AgAuCu4 (Amm2)

AgAuCu4 was modelled from AuCu2 (Cmcm) by making a 1 + 1 superlattice of Au and Ag (001) planes.

The geometry is from r2SCAN (VASP, 500 eV cutoff) under symmetry constraints. Single-point runs followed with the hybrid HSE06 (VASP). Values from the machine-learned potential MACE-MPA-0 follow a separate relaxation.

Computing times, on virtual CPUs of a shared Intel Xeon server
Method | k-points | One run
r2SCAN (VASP) | 11×10×11 | not given
r2SCAN (GPAW) | 11×10×11 | 9.7 min on 8 CPUs
HSE06 (VASP) | 10×10×10 | not given
MACE-MPA-0 | n/a | under 1 s on 1 CPU
One run is the wall time to compute the 6-atom cell from scratch, at fixed geometry with those k-points, plus any analysis of its bands, orbitals and charges, which differs between methods. HSE06 (VASP) takes its exact exchange from every second k-point along each axis.

HSE06 tends to make a metal's bands too wide and its moments too large, so a GGA is often nearer to measurement. The density of states is a broadened average over interpolated bands, and can be 20% or more from the value at the Fermi level itself. The k-mesh alone can make changes of about 3% in the density of states, so its trend here is hardly resolved.

The crystal is orthorhombic (Amm2). Its primitive cell in fractional coordinates:
a, b, c = 3.66, 3.844, 6.052 Å; α, β, γ = 90°, 72.4°, 90°
Cu 0.909 0.25 0.1821
Cu 0.0906 0.75 0.8188
Cu 0.252 0.25 0.496
Cu 0.748 0.75 0.504
Ag 0.5884 0.25 0.8232
Au 0.412 0.75 0.176

Property | r2SCAN | HSE06 | MACE-MPA-0
Formation energy (eV/atom) | 0.022 | n/a | 0.024
Volume per atom (Å³) | 13.53 | n/a | 14.10
Bulk modulus (GPa) | n/a | n/a | 122
Density of states within 0.4 eV of E_F (states/eV per atom) | 0.27 | 0.23 | n/a

It has no band gap in r2SCAN. It has none in HSE06 either.

At 0 K, MACE-MPA-0 finds no imaginary vibration in a supercell of 48 atoms. In r2SCAN it is unstable against its elements.